Crystal record: FeNi2ZnN (P4/mmm)

The starting structure is a calculated one from the Alexandria database (agm001620420).

Our DFT code relaxed the cell in r2SCAN, with our DFT code's soft PAW datasets, plane waves to 500 eV, Gaussian smearing of 0.1 eV. A copy was also relaxed with the hybrid HSE06 (our DFT code) and PBEsol (our DFT code).

Computing times, on virtual CPUs of a shared AMD EPYC server
Method | k-points | One run
r2SCAN (our DFT code) | 11×11×11 | 76 s on 1 CPU
PBEsol (our DFT code) | 11×11×11 | 44 s on 1 CPU
LAK (VASP) | 11×11×11 | not given
OFR2 (VASP) | 11×11×11 | not given
HSE12s (VASP) | 6×6×6 | not given
HSE06 (our DFT code) | 9×9×9 | 38 s on 8 CPUs
HSE06 (VASP) | 10×10×10 | not given
PBEsol+DMFT (w2dynamics) | 16×16×16 | not given
One run is the wall time to compute the 5-atom cell from scratch, at fixed geometry with those k-points, plus any analysis of its bands, orbitals and charges, which differs between methods. HSE06 (VASP) takes its exact exchange from every second k-point along each axis. DMFT's k-points and times are for primitive cells, which can have fewer atoms, and one run covers its bands and all the iterations of its loop.

r2SCAN tends to overstate a metal's moments. HSE06 tends to make a metal's bands too wide and its moments too large, so a GGA is often nearer to measurement. The spins were started parallel, and another order may lie lower.

Formation energy (eV/atom): r2SCAN gives −0.132, HSE06 gives −0.195, PBEsol gives −0.209
Spin moment per atom (μB): r2SCAN gives 0.54, HSE06 gives 0.55, PBEsol gives 0.24
Volume per atom (Å³): r2SCAN gives 10.65, HSE06 gives 10.95, PBEsol gives 10.20
Bulk modulus (GPa): PBEsol gives 208

It has no band gap in r2SCAN, and the states at the Fermi level are mainly Ni d and Fe d. It has none in HSE06 either. Local-orbital LDA in the program SIESTA disagrees on the formation energy, giving −0.379 eV/atom. The hybrid HSE12s in our DFT code has no result, as its electronic state failed the program's own checks. Dynamical mean-field theory (PBEsol+DMFT in w2dynamics; U = 7.2 eV and J = 0.82 eV on Fe d; U = 8.9 eV and J = 0.93 eV on Ni d; a static U of 6 eV on N p) describes the paramagnet at 600 K. Such results depend on U and J, and some true Mott insulators stay metals. The paramagnet is a bad metal, in which d electrons of Fe scatter too strongly to form quasiparticles, so it has no mass enhancement. It has unscreened d moments of up to 1.8 μB.

At 0 K, r2SCAN finds no imaginary vibration at the zone centre, though the machine-learned potential SevenNet-l3i5 finds a vibration that is very soft or unstable.

The crystal is tetragonal (P4/mmm). Its primitive cell in extended XYZ format, in Å:
5
Lattice="3.7873 0 0 0 3.7873 0 0 0 3.7141" pbc="T T T"
N 0 0 1.857
Fe 0 0 0
Ni 0 1.894 1.857
Ni 1.894 0 1.857
Zn 1.894 1.894 0